Relaxed structures: Li3SeH

Biaxial strain was applied to Li3SeH in the (111) plane. Positive strain is tensile. Indices refer to the conventional cell of the ordered crystal (Pm-3m). The atoms and the rest of the lattice relaxed, so that the only stress is the imposed one.

Li3SeH (Pm-3m), relaxed in HSE06 (VASP):
{"group": "Pm-3m", "cell": {"a": 3.918}, "sites": [["H", "1b", 0.5, 0.5, 0.5], ["Li", "3c", 0, 0.5, 0.5], ["Se", "1a", 0, 0, 0]]}

Li3SeH (Pm-3m), relaxed in PBEsol (GPAW):
{"group": "Pm-3m", "cell": {"a": 3.923}, "sites": [["H", "1b", 0.5, 0.5, 0.5], ["Li", "3c", 0, 0.5, 0.5], ["Se", "1a", 0, 0, 0]]}

Li3SeH (Pm-3m), relaxed in r2SCAN (VASP):
{"group": "Pm-3m", "cell": {"a": 3.92}, "sites": [["H", "1b", 0.5, 0.5, 0.5], ["Li", "3c", 0, 0.5, 0.5], ["Se", "1a", 0, 0, 0]]}

Li3SeH (Pm-3m), relaxed in SG4 (VASP):
{"group": "Pm-3m", "cell": {"a": 3.895}, "sites": [["H", "1b", 0.5, 0.5, 0.5], ["Li", "3c", 0, 0.5, 0.5], ["Se", "1a", 0, 0, 0]]}

Li3SeH (Pm-3m), relaxed in LDA (Quantum ESPRESSO):
{"group": "Pm-3m", "cell": {"a": 3.842}, "sites": [["H", "1b", 0.5, 0.5, 0.5], ["Li", "3c", 0, 0.5, 0.5], ["Se", "1a", 0, 0, 0]]}

Li3SeH (Pm-3m), -0.5% biaxial strain in the (111) plane, relaxed in HSE06 (VASP):
{"group": "R-3m", "cell": {"a": 5.513, "c": 6.79}, "sites": [["H", "3b", 0, 0, 0.5], ["Li", "9e", 0, 0.5, 0], ["Se", "3a", 0, 0, 0]]}

Li3SeH (Pm-3m), -0.5% biaxial strain in the (111) plane, relaxed in PBEsol (GPAW):
{"group": "R-3m", "cell": {"a": 5.52, "c": 6.806}, "sites": [["H", "3b", 0, 0, 0.5], ["Li", "9e", 0, 0.5, 0], ["Se", "3a", 0, 0, 0]]}

Li3SeH (Pm-3m), -0.5% biaxial strain in the (111) plane, relaxed in r2SCAN (VASP):
{"group": "R-3m", "cell": {"a": 5.515, "c": 6.8}, "sites": [["H", "3b", 0, 0, 0.5], ["Li", "9e", 0, 0.5, 0], ["Se", "3a", 0, 0, 0]]}

Li3SeH (Pm-3m), -0.5% biaxial strain in the (111) plane, relaxed in SG4 (VASP):
{"group": "R-3m", "cell": {"a": 5.481, "c": 6.756}, "sites": [["H", "3b", 0, 0, 0.5], ["Li", "9e", 0, 0.5, 0], ["Se", "3a", 0, 0, 0]]}

Li3SeH (Pm-3m), -0.5% biaxial strain in the (111) plane, relaxed in LDA (Quantum ESPRESSO):
{"group": "R-3m", "cell": {"a": 5.406, "c": 6.664}, "sites": [["H", "3b", 0, 0, 0.5], ["Li", "9e", 0, 0.5, 0], ["Se", "3a", 0, 0, 0]]}

Li3SeH (Pm-3m), +0.5% biaxial strain in the (111) plane, relaxed in HSE06 (VASP):
{"group": "R-3m", "cell": {"a": 5.569, "c": 6.772}, "sites": [["H", "3b", 0, 0, 0.5], ["Li", "9e", 0, 0.5, 0], ["Se", "3a", 0, 0, 0]]}

Li3SeH (Pm-3m), +0.5% biaxial strain in the (111) plane, relaxed in PBEsol (GPAW):
{"group": "R-3m", "cell": {"a": 5.576, "c": 6.784}, "sites": [["H", "3b", 0, 0, 0.5], ["Li", "9e", 0, 0.5, 0], ["Se", "3a", 0, 0, 0]]}

Li3SeH (Pm-3m), +0.5% biaxial strain in the (111) plane, relaxed in r2SCAN (VASP):
{"group": "R-3m", "cell": {"a": 5.571, "c": 6.779}, "sites": [["H", "3b", 0, 0, 0.5], ["Li", "9e", 0, 0.5, 0], ["Se", "3a", 0, 0, 0]]}

Li3SeH (Pm-3m), +0.5% biaxial strain in the (111) plane, relaxed in SG4 (VASP):
{"group": "R-3m", "cell": {"a": 5.536, "c": 6.738}, "sites": [["H", "3b", 0, 0, 0.5], ["Li", "9e", 0, 0.5, 0], ["Se", "3a", 0, 0, 0]]}

Li3SeH (Pm-3m), +0.5% biaxial strain in the (111) plane, relaxed in LDA (Quantum ESPRESSO):
{"group": "R-3m", "cell": {"a": 5.46, "c": 6.644}, "sites": [["H", "3b", 0, 0, 0.5], ["Li", "9e", 0, 0.5, 0], ["Se", "3a", 0, 0, 0]]}

Li3SeH (Pm-3m), +1% biaxial strain in the (111) plane, relaxed in HSE06 (VASP):
{"group": "R-3m", "cell": {"a": 5.597, "c": 6.763}, "sites": [["H", "3b", 0, 0, 0.5], ["Li", "9e", 0, 0.5, 0], ["Se", "3a", 0, 0, 0]]}

Li3SeH (Pm-3m), +1% biaxial strain in the (111) plane, relaxed in PBEsol (GPAW):
{"group": "R-3m", "cell": {"a": 5.604, "c": 6.774}, "sites": [["H", "3b", 0, 0, 0.5], ["Li", "9e", 0, 0.5, 0], ["Se", "3a", 0, 0, 0]]}

Li3SeH (Pm-3m), +1% biaxial strain in the (111) plane, relaxed in r2SCAN (VASP):
{"group": "R-3m", "cell": {"a": 5.599, "c": 6.77}, "sites": [["H", "3b", 0, 0, 0.5], ["Li", "9e", 0, 0.5, 0], ["Se", "3a", 0, 0, 0]]}

Li3SeH (Pm-3m), +1% biaxial strain in the (111) plane, relaxed in SG4 (VASP):
{"group": "R-3m", "cell": {"a": 5.564, "c": 6.729}, "sites": [["H", "3b", 0, 0, 0.5], ["Li", "9e", 0, 0.5, 0], ["Se", "3a", 0, 0, 0]]}

Li3SeH (Pm-3m), +1% biaxial strain in the (111) plane, relaxed in LDA (Quantum ESPRESSO):
{"group": "R-3m", "cell": {"a": 5.487, "c": 6.634}, "sites": [["H", "3b", 0, 0, 0.5], ["Li", "9e", 0, 0.5, 0], ["Se", "3a", 0, 0, 0]]}

Li3SeH (Pm-3m), +1% biaxial strain in the (111) plane, other dimensions held, relaxed in HSE06 (VASP):
{"group": "R-3m", "cell": {"a": 5.597, "c": 6.786}, "sites": [["H", "3b", 0, 0, 0.5], ["Li", "9e", 0, 0.5, 0], ["Se", "3a", 0, 0, 0]]}

Li3SeH (Pm-3m), +1% biaxial strain in the (111) plane, other dimensions held, relaxed in PBEsol (GPAW):
{"group": "R-3m", "cell": {"a": 5.604, "c": 6.795}, "sites": [["H", "3b", 0, 0, 0.5], ["Li", "9e", 0, 0.5, 0], ["Se", "3a", 0, 0, 0]]}

Li3SeH (Pm-3m), +1% biaxial strain in the (111) plane, other dimensions held, relaxed in r2SCAN (VASP):
{"group": "R-3m", "cell": {"a": 5.599, "c": 6.789}, "sites": [["H", "3b", 0, 0, 0.5], ["Li", "9e", 0, 0.5, 0], ["Se", "3a", 0, 0, 0]]}

Li3SeH (Pm-3m), +1% biaxial strain in the (111) plane, other dimensions held, relaxed in SG4 (VASP):
{"group": "R-3m", "cell": {"a": 5.564, "c": 6.747}, "sites": [["H", "3b", 0, 0, 0.5], ["Li", "9e", 0, 0.5, 0], ["Se", "3a", 0, 0, 0]]}

Li3SeH (Pm-3m), +1% biaxial strain in the (111) plane, other dimensions held, relaxed in LDA (Quantum ESPRESSO):
{"group": "R-3m", "cell": {"a": 5.487, "c": 6.654}, "sites": [["H", "3b", 0, 0, 0.5], ["Li", "9e", 0, 0.5, 0], ["Se", "3a", 0, 0, 0]]}
